Relaxed structures: TiSi4TaC6

One point defect at a time was put into TiSi4TaC6: C vacancy (site 4 of 6); C vacancy (site 6 of 6); Ti vacancy. The perfect cell has 48 atoms. Its lattice was held, and the atoms relaxed.

A neutral C vacancy (site 4 of 6) in TiSi4TaC6 (P3m1), 48-atom cell, relaxed in r2SCAN:
{"group": "P3m1", "cell": {"a": 6.321, "c": 15.871}, "sites": [["C", "1a", 0, 0, 0.4563], ["C", "1b", "1/3", "2/3", 0.299], ["C", "1b", "1/3", "2/3", 0.9477], ["C", "1c", "2/3", "1/3", 0.1395], ["C", "1c", "2/3", "1/3", 0.6124], ["C", "3d", 0.0007, 0.5003, 0.458], ["C", "3d", 0.0028, 0.5014, 0.7909], ["C", "3d", 0.1608, 0.3217, 0.6147], ["C", "3d", 0.1666, 0.3333, 0.1404], ["C", "3d", 0.3306, 0.1653, 0.9453], ["C", "3d", 0.3338, 0.1669, 0.2989], ["Si", "1a", 0, 0, 0.3366], ["Si", "1b", "1/3", "2/3", 0.1782], ["Si", "1b", "1/3", "2/3", 0.8273], ["Si", "1c", "2/3", "1/3", 0.4955], ["Si", "3d", 0.0004, 0.5002, 0.3373], ["Si", "3d", 0.1651, 0.3302, 0.4968], ["Si", "3d", 0.3342, 0.1671, 0.1779], ["Si", "3d", 0.3427, 0.1714, 0.8264], ["Ta", "1c", "2/3", "1/3", 0.0027], ["Ta", "3d", 0.1664, 0.3328, 0.0046], ["Ti", "1a", 0, 0, 0.6762], ["Ti", "3d", 0.5001, 0.0002, 0.6593]]}

A neutral C vacancy (site 4 of 6) in TiSi4TaC6 (P3m1), 48-atom cell, relaxed in PBEsol:
{"group": "P3m1", "cell": {"a": 6.306, "c": 15.835}, "sites": [["C", "1a", 0, 0, 0.4564], ["C", "1b", "1/3", "2/3", 0.2989], ["C", "1b", "1/3", "2/3", 0.9479], ["C", "1c", "2/3", "1/3", 0.139], ["C", "1c", "2/3", "1/3", 0.6129], ["C", "3d", 0.0008, 0.5004, 0.4582], ["C", "3d", 0.0026, 0.5013, 0.7907], ["C", "3d", 0.1601, 0.3201, 0.6153], ["C", "3d", 0.1667, 0.3333, 0.1401], ["C", "3d", 0.3307, 0.1654, 0.9455], ["C", "3d", 0.3339, 0.1669, 0.2988], ["Si", "1a", 0, 0, 0.3363], ["Si", "1b", "1/3", "2/3", 0.1779], ["Si", "1b", "1/3", "2/3", 0.8267], ["Si", "1c", "2/3", "1/3", 0.4957], ["Si", "3d", 0.0004, 0.5002, 0.3372], ["Si", "3d", 0.165, 0.33, 0.497], ["Si", "3d", 0.3343, 0.1671, 0.1775], ["Si", "3d", 0.341, 0.1705, 0.8259], ["Ta", "1c", "2/3", "1/3", 0.0028], ["Ta", "3d", 0.1664, 0.3327, 0.0049], ["Ti", "1a", 0, 0, 0.677], ["Ti", "3d", 0.5, 0, 0.6594]]}

A neutral C vacancy (site 6 of 6) in TiSi4TaC6 (P3m1), 48-atom cell, relaxed in r2SCAN:
{"group": "P3m1", "cell": {"a": 6.321, "c": 15.871}, "sites": [["C", "1a", 0, 0, 0.2965], ["C", "1b", "1/3", "2/3", 0.1395], ["C", "1b", "1/3", "2/3", 0.6127], ["C", "1c", "2/3", "1/3", 0.4557], ["C", "1c", "2/3", "1/3", 0.7934], ["C", "3d", 0.1666, 0.3333, 0.4558], ["C", "3d", 0.1684, 0.3367, 0.7951], ["C", "3d", 0.3335, 0.1668, 0.6122], ["C", "3d", 0.3366, 0.1683, 0.1394], ["C", "3d", 0.5, 0.0001, 0.2974], ["C", "3d", 0.5061, 0.0121, 0.9521], ["Si", "1a", 0, 0, 0.1744], ["Si", "1a", 0, 0, 0.8262], ["Si", "1b", "1/3", "2/3", 0.4951], ["Si", "1c", "2/3", "1/3", 0.3358], ["Si", "3d", 0.1663, 0.3327, 0.3355], ["Si", "3d", 0.3334, 0.1667, 0.4948], ["Si", "3d", 0.5005, 0.001, 0.1772], ["Si", "3d", 0.501, 0.002, 0.8304], ["Ta", "1b", "1/3", "2/3", 0.005], ["Ta", "3d", 0.3004, 0.1502, 0.0058], ["Ti", "1c", "2/3", "1/3", 0.6603], ["Ti", "3d", 0.1661, 0.3322, 0.6615]]}

A neutral C vacancy (site 6 of 6) in TiSi4TaC6 (P3m1), 48-atom cell, relaxed in PBEsol:
{"group": "P3m1", "cell": {"a": 6.306, "c": 15.835}, "sites": [["C", "1a", 0, 0, 0.2962], ["C", "1b", "1/3", "2/3", 0.1396], ["C", "1b", "1/3", "2/3", 0.6134], ["C", "1c", "2/3", "1/3", 0.456], ["C", "1c", "2/3", "1/3", 0.7935], ["C", "3d", 0.1667, 0.3333, 0.4559], ["C", "3d", 0.168, 0.3361, 0.7958], ["C", "3d", 0.333, 0.1665, 0.6129], ["C", "3d", 0.3358, 0.1679, 0.1382], ["C", "3d", 0.5002, 0.0003, 0.2971], ["C", "3d", 0.5051, 0.0102, 0.953], ["Si", "1a", 0, 0, 0.1738], ["Si", "1a", 0, 0, 0.8271], ["Si", "1b", "1/3", "2/3", 0.4953], ["Si", "1c", "2/3", "1/3", 0.3356], ["Si", "3d", 0.1663, 0.3326, 0.3352], ["Si", "3d", 0.3333, 0.1666, 0.4949], ["Si", "3d", 0.5009, 0.0017, 0.1765], ["Si", "3d", 0.501, 0.0021, 0.8303], ["Ta", "1b", "1/3", "2/3", 0.0066], ["Ta", "3d", 0.3007, 0.1503, 0.0042], ["Ti", "1c", "2/3", "1/3", 0.6607], ["Ti", "3d", 0.1661, 0.3322, 0.6621]]}

A neutral Ti vacancy in TiSi4TaC6 (P3m1), 48-atom cell, relaxed in r2SCAN:
{"group": "P3m1", "cell": {"a": 6.321, "c": 15.871}, "sites": [["C", "1a", 0, 0, 0.4552], ["C", "1a", 0, 0, 0.8023], ["C", "1b", "1/3", "2/3", 0.2976], ["C", "1b", "1/3", "2/3", 0.9507], ["C", "1c", "2/3", "1/3", 0.1413], ["C", "1c", "2/3", "1/3", 0.6102], ["C", "3d", 0.1667, 0.3334, 0.1409], ["C", "3d", 0.1709, 0.3419, 0.6099], ["C", "3d", 0.333, 0.1665, 0.2977], ["C", "3d", 0.3339, 0.1669, 0.9514], ["C", "3d", 0.5002, 0.0004, 0.7952], ["C", "3d", 0.5002, 0.0004, 0.4544], ["Si", "1a", 0, 0, 0.3365], ["Si", "1b", "1/3", "2/3", 0.1789], ["Si", "1b", "1/3", "2/3", 0.8267], ["Si", "1c", "2/3", "1/3", 0.4938], ["Si", "3d", 0, 0.5, 0.3363], ["Si", "3d", 0.1659, 0.3318, 0.4943], ["Si", "3d", 0.3304, 0.1652, 0.8254], ["Si", "3d", 0.3341, 0.167, 0.1789], ["Ta", "1c", "2/3", "1/3", 0.0068], ["Ta", "3d", 0.1662, 0.3324, 0.0075], ["Ti", "3d", 0.5006, 0.0013, 0.6596]]}

A neutral Ti vacancy in TiSi4TaC6 (P3m1), 48-atom cell, relaxed in PBEsol:
{"group": "P3m1", "cell": {"a": 6.306, "c": 15.835}, "sites": [["C", "1a", 0, 0, 0.4556], ["C", "1a", 0, 0, 0.8011], ["C", "1b", "1/3", "2/3", 0.2978], ["C", "1b", "1/3", "2/3", 0.9503], ["C", "1c", "2/3", "1/3", 0.1409], ["C", "1c", "2/3", "1/3", 0.6111], ["C", "3d", 0.1667, 0.3335, 0.1408], ["C", "3d", 0.169, 0.3379, 0.6112], ["C", "3d", 0.3331, 0.1665, 0.2979], ["C", "3d", 0.3335, 0.1668, 0.9506], ["C", "3d", 0.5001, 0.0002, 0.4552], ["C", "3d", 0.5002, 0.0003, 0.7945], ["Si", "1a", 0, 0, 0.3365], ["Si", "1b", "1/3", "2/3", 0.1786], ["Si", "1b", "1/3", "2/3", 0.8262], ["Si", "1c", "2/3", "1/3", 0.4942], ["Si", "3d", 0.0001, 0.5, 0.3364], ["Si", "3d", 0.1657, 0.3314, 0.495], ["Si", "3d", 0.3311, 0.1655, 0.8248], ["Si", "3d", 0.3341, 0.167, 0.1785], ["Ta", "1c", "2/3", "1/3", 0.0065], ["Ta", "3d", 0.1662, 0.3324, 0.0076], ["Ti", "3d", 0.5003, 0.0006, 0.6597]]}
